Relaxed structures: AgAlO2

In AgAlO2, every Ag atom was replaced by Cu or Au. Each began in the structure of AgAlO2, and the atoms and the lattice relaxed within its symmetry.

AgAlO2 (Pna21), relaxed in HSE06 (VASP):
{"group": "Pna2_1", "cell": {"a": 5.449, "b": 6.977, "c": 5.406}, "sites": [["Ag", "4a", 0.0562, 0.1292, 0.0022], ["Al", "4a", 0.0611, 0.6247, 0.0041], ["O", "4a", 0.0307, 0.5702, 0.3205], ["O", "4a", 0.1288, 0.1768, 0.438]]}

CuAlO2 (Pna21), relaxed in HSE06 (VASP):
{"group": "Pna2_1", "cell": {"a": 5.296, "b": 6.45, "c": 5.214}, "sites": [["Al", "4a", 0.0783, 0.6239, 0.0002], ["Cu", "4a", 0.0612, 0.1409, 0.0148], ["O", "4a", 0.0476, 0.5894, 0.3337], ["O", "4a", 0.101, 0.1544, 0.416]]}

CuAlO2 (Pna21), relaxed in r2SCAN (VASP):
{"group": "Pna2_1", "cell": {"a": 5.216, "b": 6.388, "c": 5.276}, "sites": [["Al", "4a", 0.0843, 0.6224, 0.9946], ["Cu", "4a", 0.055, 0.1629, 0.0316], ["O", "4a", 0.0455, 0.5892, 0.3236], ["O", "4a", 0.0879, 0.1468, 0.415]]}

AuAlO2 (Pna21), relaxed in PBEsol (VASP):
{"group": "Pna2_1", "cell": {"a": 6.051, "b": 6.417, "c": 5.642}, "sites": [["Al", "4a", 0.0388, 0.6297, 0.0275], ["Au", "4a", 0.0651, 0.8887, 0.4345], ["O", "4a", 0.025, 0.5821, 0.3387], ["O", "4a", 0.1768, 0.1897, 0.4641]]}

AuAlO2 (Pna21), relaxed in r2SCAN (VASP):
{"group": "Pna2_1", "cell": {"a": 6.003, "b": 6.436, "c": 5.705}, "sites": [["Al", "4a", 0.0393, 0.6285, 0.0253], ["Au", "4a", 0.0616, 0.8828, 0.4377], ["O", "4a", 0.0232, 0.576, 0.331], ["O", "4a", 0.1735, 0.1866, 0.4707]]}

AuAlO2 (Pna21), held on the lattice of AgAlO2, relaxed in HSE06 (VASP):
{"group": "Pna2_1", "cell": {"a": 5.451, "b": 6.976, "c": 5.405}, "sites": [["Al", "4a", 0.0493, 0.6248, 0.0181], ["Au", "4a", 0.0318, 0.8772, 0.4544], ["O", "4a", 0.029, 0.5776, 0.3392], ["O", "4a", 0.1406, 0.1769, 0.4531]]}

AuAlO2 (Pna21), held on the lattice of AgAlO2, relaxed in PBEsol (VASP):
{"group": "Pna2_1", "cell": {"a": 5.351, "b": 6.893, "c": 5.447}, "sites": [["Al", "4a", 0.0773, 0.6301, 0.0107], ["Au", "4a", 0.0266, 0.8426, 0.4713], ["O", "4a", 0.033, 0.5567, 0.3196], ["O", "4a", 0.0962, 0.1532, 0.4632]]}

AuAlO2 (Pna21), held on the lattice of AgAlO2, relaxed in r2SCAN (VASP):
{"group": "Pna2_1", "cell": {"a": 5.393, "b": 6.968, "c": 5.42}, "sites": [["Al", "4a", 0.0637, 0.6282, 0.0124], ["Au", "4a", 0.0289, 0.8558, 0.4669], ["O", "4a", 0.0304, 0.5639, 0.3256], ["O", "4a", 0.1169, 0.1644, 0.4599]]}
